Relaxed structures from a DFT study of Ir on In's site in In2O3 (Ia-3)

They can include metastable forms and reference structures, such as a clean host or a free molecule. Learned potentials proposed many of the starting structures, and made any amorphous part.

A periodic cell (In31IrO48, charge +4, net moment 2 μB), relaxed in HSE06:
80
Lattice="0 0 -10.1568 0 10.1568 0 10.1568 0 0" pbc="T T T"
In 7.61 2.206 -10.128
In 2.544 2.895 -10.118
In 10.148 5.076 -10.147
In 2.573 7.967 -10.143
In 5.095 10.146 -10.14
O 8.897 8.916 -9.404
O 3.709 1.37 -9.214
O 6.503 3.742 -9.187
O 1.407 6.514 -9.181
O 9.392 1.275 -8.923
O 1.254 9.398 -8.898
O 0.962 3.701 -8.78
O 3.727 4.126 -8.767
O 8.798 6.117 -8.766
O 6.045 6.522 -8.836
O 4.047 8.769 -8.795
O 6.511 0.978 -8.738
In 5.087 2.58 -7.949
In 0 7.566 -7.941
In 2.918 0.045 -7.615
In 7.951 0.008 -7.575
In 2.224 5.095 -7.592
In 7.279 5.096 -7.628
In 0.043 2.557 -7.257
In 5.064 7.623 -7.282
O 1.344 0.927 -6.488
O 8.833 4.105 -6.529
O 3.746 6.059 -6.483
O 9.182 8.746 -6.516
O 6.417 9.187 -6.504
O 4.12 1.432 -6.429
O 6.05 3.681 -6.418
O 0.985 6.493 -6.408
O 8.769 1.358 -6.116
O 6.512 6.436 -6.083
O 1.463 3.724 -6.011
O 3.639 8.837 -6.036
In 5.092 0.007 -5.082
In 2.516 2.108 -5.104
In 7.603 2.873 -5.117
In 5.131 5.146 -5.091
In 10.147 5.077 -5.078
In 2.546 7.279 -5.058
In 7.591 7.95 -5.096
In 10.148 10.135 -5.084
O 3.434 3.83 -4.196
O 6.55 1.31 -4.094
O 8.704 6.413 -4.126
O 1.404 8.804 -4.031
O 0.964 1.39 -3.662
O 9.146 3.644 -3.745
O 6.342 4.071 -3.668
O 4.093 6.466 -3.724
O 6.023 8.723 -3.732
O 8.796 9.182 -3.704
O 3.757 1.078 -3.633
O 1.313 6.059 -3.631
In 10.098 7.595 -2.91
In 5.189 2.479 -2.812
In 2.215 0.01 -2.567
In 7.933 5.057 -2.575
In 2.831 5.142 -2.477
In 7.268 10.069 -2.544
In 0.008 2.58 -2.217
In 5.07 7.589 -2.213
O 4.093 3.646 -1.435
O 1.352 4.049 -1.375
O 6.422 6.02 -1.448
O 9.198 6.45 -1.365
O 3.655 9.193 -1.41
O 8.929 0.746 -1.28
O 6.162 1.365 -1.325
O 0.766 8.882 -1.243
O 8.751 3.639 -0.981
O 3.656 6.433 -0.957
O 6.464 8.779 -0.95
O 1.272 1.248 -0.788
In 7.603 7.233 -0.056
In 5.088 5.078 -0.011
Ir 0.001 10.147 -0.009
